Relaxed structures: InAlS3

In InAlS3, one S atom in 18 was replaced by P, Br or Sb. All runs used one cell of 30 atoms, in which the atoms and the lattice relaxed.

P substituting for S in InAlS3 (R3c), 1 in 18, spin-polarized, relaxed in PBE (GPAW):
30
Lattice="-6.3608 0.0231 0.0004 3.1605 5.5058 0.003 0.0009 -0.01 -17.1023" pbc="T T T"
Al -0.005 3.668 -16.851
S -2.379 0.092 -15.631
S -5.091 2.02 -15.632
S -2.077 3.404 -15.63
In -3.198 5.509 -14.71
Al -3.188 1.844 -14.02
S -4.435 0.19 -12.773
S -1.115 1.562 -12.801
S -3.996 3.77 -12.797
In -0.024 3.642 -11.838
Al 3.156 5.495 -11.182
S 0.722 1.929 -9.911
S -1.918 3.929 -9.914
P 1.098 5.226 -9.835
In -3.213 1.846 -9.048
Al -0.007 3.698 -8.216
S -1.271 2.013 -7.054
S -4.265 3.4 -7.067
S -3.997 0.113 -7.019
In 0.001 0 -6.106
Al -3.178 1.844 -5.442
S -1.903 0.18 -4.209
S -5.245 1.589 -4.193
S -2.397 3.767 -4.193
In -0.015 3.669 -3.286
Al -6.353 0.023 -2.587
S -0.802 1.932 -1.361
S 1.897 3.852 -1.361
S -1.124 5.244 -1.366
In -3.188 1.852 -0.453

Br substituting for S in InAlS3 (R3c), 1 in 18, relaxed in PBE (GPAW):
30
Lattice="-6.3998 -0.0154 0.111 3.2133 5.5703 -0.0227 0.294 -0.101 -17.3227" pbc="T T T"
Al 0.33 3.578 -17.049
S -2.054 -0.054 -15.836
S -4.773 1.885 -15.754
S -1.74 3.288 -15.814
In -2.833 5.405 -14.884
Al -2.815 1.716 -14.188
S -4.012 -0.036 -12.987
S -0.709 1.414 -13.04
S -3.58 3.652 -12.885
In 0.427 3.48 -12.066
Al -2.606 5.468 -11.432
S 1.071 1.798 -10.217
S -1.572 3.806 -10.03
Br 1.506 5.366 -10.003
In -3.16 2.086 -8.928
Al -0.183 3.791 -8.05
S -4.135 0.186 -7.074
S 1.953 3.484 -7.104
S -1.347 2.051 -7.032
In -0.066 -0.013 -6.078
Al -3.292 1.83 -5.328
S -1.991 0.172 -4.183
S -2.445 3.768 -4.154
S -5.334 1.565 -4.105
In -0.03 3.7 -3.251
Al -0.033 -0.015 -2.567
S -0.804 1.924 -1.351
S 1.927 3.871 -1.387
S -1.116 5.262 -1.326
In -3.186 1.812 -0.391

Sb substituting for S in InAlS3 (R3c), 1 in 18, relaxed in PBE (GPAW):
30
Lattice="-6.3914 0.0926 -0.0245 3.1165 5.4957 0.0673 -0.071 -0.1756 -17.6032" pbc="T T T"
Al -0.091 3.5 -17.322
S -2.456 -0.065 -16.185
S -5.211 1.892 -16.171
S -2.196 3.25 -16.151
In -3.365 5.353 -15.202
Al -3.287 1.71 -14.525
S -4.506 -0.026 -13.409
S -1.23 1.365 -13.297
S -4.146 3.611 -13.302
In -0.165 3.396 -12.224
Al -3.184 5.382 -11.773
S 0.454 1.622 -10.349
S -2.116 3.944 -10.294
Sb 0.852 5.033 -10.046
In -3.531 1.955 -9.493
Al 0.029 3.788 -7.751
S -1.281 2.008 -7.166
S -4.038 0.254 -7.073
S -4.198 3.456 -7.122
In 0.013 0.056 -6.087
Al -3.157 1.916 -5.473
S -1.896 0.213 -4.259
S -5.256 1.684 -4.218
S -2.417 3.82 -4.206
In -0.045 3.68 -3.255
Al -6.345 0.111 -2.617
S -0.818 1.946 -1.377
S 1.885 3.849 -1.355
S -1.163 5.278 -1.358
In -3.225 1.898 -0.464
